Relaxed structures: Mg2CaHgO4

In Mg2CaHgO4, every O atom was replaced by S, Se or Te. Each began in the structure of Mg2CaHgO4, and the atoms and the lattice relaxed within its symmetry.

Mg2CaHgO4 (R3m), unstable to distortion according to a learned potential, relaxed in PBE:
{"group": "R3m", "cell": {"a": 3.226, "c": 32.093}, "sites": [["Ca", "3a", 0, 0, 0.2449], ["Hg", "3a", 0, 0, 0.0033], ["Mg", "3a", 0, 0, 0.4962], ["Mg", "3a", 0, 0, 0.7546], ["O", "3a", 0, 0, 0.1259], ["O", "3a", 0, 0, 0.3873], ["O", "3a", 0, 0, 0.6208], ["O", "3a", 0, 0, 0.867]]}
